Relaxed structures: Sr4SnP

Films of Sr4SnP with (101) faces were cut to different thicknesses. Each has the bulk's composition, and bare surfaces. Indices refer to the conventional cell of the ordered crystal (P4/mmm). The in-plane lattice was held at the bulk's, and all atoms relaxed.

The (101) surface of Sr4SnP (P4/mmm), 4.4 Å film, relaxed in r2SCAN:
6
Lattice="9.3549 0 0 0 5.3926 0 0 0 15.2982" pbc="T T F"
Sr 0.149 0 6.421
Sr 4.528 2.696 6.423
Sn 6.247 0 7.649
P 1.57 2.696 7.649
Sr 2.991 0 8.877
Sr 7.966 2.696 8.875

The (101) surface of Sr4SnP (P4/mmm), 4.4 Å film, relaxed in PBEsol:
6
Lattice="9.2462 0 0 0 5.3291 0 0 0 15.2982" pbc="T T F"
Sr 0.158 0 6.442
Sr 4.467 2.665 6.449
Sn 6.175 0 7.649
P 1.552 2.665 7.649
Sr 7.883 2.665 8.849
Sr 2.946 0 8.856

The (101) surface of Sr4SnP (P4/mmm), 8.7 Å film, relaxed in r2SCAN:
12
Lattice="9.3549 0 0 0 5.3926 0 0 0 19.6532" pbc="T T F"
Sr 4.469 2.696 6.373
Sr 0.173 0 6.671
Sn 6.198 0 7.426
P 1.597 2.696 7.657
Sr 3.051 0 8.794
Sr 7.904 2.696 8.752
Sr 6.336 0 10.859
Sr 1.483 2.696 10.901
P 7.79 2.696 11.996
Sn 3.189 0 12.227
Sr 9.214 0 12.982
Sr 4.918 2.696 13.281

The (101) surface of Sr4SnP (P4/mmm), 8.7 Å film, relaxed in PBEsol:
12
Lattice="9.2462 0 0 0 5.3291 0 0 0 19.6532" pbc="T T F"
Sr 4.406 2.665 6.434
Sr 0.19 0 6.684
Sn 6.144 0 7.435
P 1.565 2.665 7.697
Sr 3.037 0 8.815
Sr 7.797 2.665 8.754
Sr 6.241 0 10.839
Sr 1.481 2.665 10.899
P 7.713 2.665 11.956
Sn 3.134 0 12.218
Sr 9.088 0 12.969
Sr 4.872 2.665 13.219

The (101) surface of Sr4SnP (P4/mmm), 13.1 Å film, relaxed in r2SCAN:
18
Lattice="9.3549 0 0 0 5.3926 0 0 0 24.0082" pbc="T T F"
Sr 4.473 2.696 6.316
Sr 0.178 0 6.566
Sn 6.234 0 7.408
P 1.563 2.696 7.621
Sr 3.089 0 8.708
Sr 7.85 2.696 8.722
Sr 6.371 0 10.94
Sr 1.446 2.696 10.851
Sn 3.14 0 12.004
P 7.817 2.696 12.004
Sr 9.264 0 13.068
Sr 4.834 2.696 13.157
Sr 3.191 0 15.3
Sr 7.784 2.696 15.286
P 4.716 2.696 16.387
Sn 0.046 0 16.6
Sr 6.102 0 17.442
Sr 1.806 2.696 17.692

The (101) surface of Sr4SnP (P4/mmm), 13.1 Å film, relaxed in PBEsol:
18
Lattice="9.2462 0 0 0 5.3291 0 0 0 24.0082" pbc="T T F"
Sr 4.413 2.665 6.405
Sr 0.185 0 6.637
Sn 6.17 0 7.444
P 1.538 2.665 7.676
Sr 3.069 0 8.754
Sr 7.747 2.665 8.766
Sr 6.293 0 10.946
Sr 1.433 2.665 10.871
Sn 3.103 0 12.004
P 7.726 2.665 12.004
Sr 9.16 0 13.062
Sr 4.773 2.665 13.137
Sr 7.705 2.665 15.242
Sr 3.138 0 15.255
P 4.668 2.665 16.333
Sn 0.037 0 16.564
Sr 6.021 0 17.371
Sr 1.793 2.665 17.603

The (101) surface of Sr4SnP (P4/mmm), 17.4 Å film, relaxed in r2SCAN:
24
Lattice="9.3549 0 0 0 5.3926 0 0 0 28.3631" pbc="T T F"
Sr 4.468 2.696 6.286
Sr 0.181 0 6.573
Sn 6.225 0 7.379
P 1.578 2.696 7.597
Sr 3.089 0 8.696
Sr 7.855 2.696 8.697
Sr 1.445 2.696 10.822
Sr 6.378 0 10.9
Sn 3.168 0 12.004
P 7.787 2.696 11.97
Sr 9.293 0 12.995
Sr 4.794 2.696 13.143
Sr 7.733 2.696 15.221
Sr 3.234 0 15.368
Sn 0.003 0 16.359
P 4.74 2.696 16.394
Sr 6.149 0 17.463
Sr 1.727 2.696 17.541
Sr 0.083 0 19.667
Sr 4.671 2.696 19.666
P 1.594 2.696 20.766
Sn 6.301 0 20.984
Sr 2.991 0 21.79
Sr 8.059 2.696 22.077

The (101) surface of Sr4SnP (P4/mmm), 17.4 Å film, relaxed in PBEsol:
24
Lattice="9.2462 0 0 0 5.3291 0 0 0 28.3631" pbc="T T F"
Sr 4.405 2.665 6.397
Sr 0.192 0 6.66
Sn 6.162 0 7.441
P 1.549 2.665 7.681
Sr 3.07 0 8.767
Sr 7.749 2.665 8.76
Sr 6.296 0 10.941
Sr 1.432 2.665 10.871
Sn 3.126 0 12.028
P 7.7 2.665 11.991
Sr 9.184 0 13.018
Sr 4.736 2.665 13.155
Sr 7.645 2.665 15.208
Sr 3.197 0 15.345
Sn 0.009 0 16.335
P 4.681 2.665 16.372
Sr 6.085 0 17.423
Sr 1.703 2.665 17.492
Sr 0.065 0 19.596
Sr 4.632 2.665 19.603
P 1.586 2.665 20.683
Sn 6.22 0 20.922
Sr 2.943 0 21.703
Sr 7.976 2.665 21.966
